Crystal record: Cs2K4Mn2O7 (Pc)

The starting structure is that of K6Co2O7 (P21/c), with Co replaced by Mn, and the K on one of its sites replaced by Cs.

VASP relaxed the atoms and the lattice in PBE+U, with PBE PAW potentials (O, K_sv, Mn_pv, Cs_sv), a 520 eV cutoff, Gaussian smearing of 0.05 eV, U = 3.9 eV on Mn d and 4×3×2 k-points along the computed cell's own vectors. r2SCAN was run once at that geometry, with no U, from the same starting spins. The spins are collinear and spin–orbit coupling is left out, so no moment has an orbital part. An atom's moment is the part within a sphere round it, so the atoms' moments needn't add up to the cell's. In a test, such moments on V to Ni lay typically 0.2 to 0.4 μB from measured ordered moments. In a test, a search of spin orders like the one below ended with antiparallel spins for three in four known antiferromagnets, and with parallel ones for seven in eight ferromagnets.

Computing times, on virtual CPUs of a shared Intel Xeon server
Method | k-points | Work | Runs | Total CPU time
PBE+U (VASP) | 4×3×2 | 1 cell of 30 atoms, relaxed | 9 | 20 h
r2SCAN (VASP) | 4×3×2 | 1 cell of 30 atoms, fixed geometry | 1 | 2.1 h
A total includes any relaxation, mostly from another method's geometry, and further runs for band edges, spin states, other properties or references, whose cells and meshes can differ.

The relaxed crystal lies within 0.1 Å of the higher symmetry P21/c. In a test of crystals so near a higher symmetry, about one in twenty had stopped over 1 meV per atom short of its minimum. The PBE+U formation energy is against the pure elements, each relaxed by the same method but with no U on Mn. It includes the fitted corrections of Wang et al. (2021) that the Materials Project uses: −0.687 eV for each O and −1.668 eV for each Mn. In a test on known compounds, such values lay typically 0.05 eV per atom from measured enthalpies, and over 0.18 in one case of ten. It doesn't show whether the crystal is stable against other compounds.

The crystal is monoclinic, Pc (No. 7), with a = 6.897 Å, b = 9.240 Å, c = 12.040 Å, β = 123.9°. These and the sites are of the conventional cell, and the computed one has 30 atoms.

Element | Site | Position | Spin moment in PBE+U (μB) | Spin moment in r2SCAN (μB)
O | 2a | 0.5043, 0.7492, 0.0006 | 0.00 | 0.00
O | 2a | 0.7175, 0.0814, 0.3955 | 0.05 | −0.01
O | 2a | 0.2795, 0.5866, 0.1015 | −0.05 | 0.01
O | 2a | 0.6380, 0.4435, 0.0777 | −0.03 | 0.02
O | 2a | 0.3610, 0.0548, 0.9243 | 0.03 | −0.02
O | 2a | 0.7916, 0.6355, 0.3005 | −0.03 | 0.02
O | 2a | 0.2078, 0.1373, 0.2007 | 0.03 | −0.02
K | 2a | 0.7923, 0.3908, 0.4358 | 0.00 | 0.00
K | 2a | 0.2105, 0.1066, 0.5645 | 0.00 | 0.00
K | 2a | 0.2791, 0.2820, 0.0351 | 0.00 | 0.00
K | 2a | 0.7166, 0.2187, 0.9640 | 0.00 | 0.00
Mn | 2a | 0.5595, 0.6003, 0.1305 | 2.88 | 2.61
Mn | 2a | 0.4409, 0.0997, 0.3695 | −2.88 | −2.61
Cs | 2a | 0.8485, 0.0452, 0.7156 | 0.00 | 0.00
Cs | 2a | 0.1530, 0.4553, 0.2841 | 0.00 | 0.00

Property | Method and value
Net spin moment of the 30-atom cell | PBE+U gives 0.00 μB, r2SCAN gives 0.00 μB
Formation energy | PBE+U gives −1.737 eV/atom
Volume | PBE+U gives 21.24 Å³ per atom

In PBE+U the state given has antiparallel spins that cancel, and a gap at the computed k-points. Its spins started with sizes of 5 μB on Mn. The crystal was first relaxed from a start with parallel spins, and two other patterns of signs were then tried at that geometry. The lower lay 9 meV per atom of Mn below the first state, so it was relaxed in its turn and is the one given. The first had parallel spins, with a net moment of 12.00 μB for this cell. So small a difference leaves the true order open. The relaxation kept the symmetry of the atoms and their starting spins. Any distortions of under 0.02 Å were then averaged out. The crystal started in the space group P21/c and ended in Pc. That change may belong to this one state at 0 K, and need not be seen in a sample.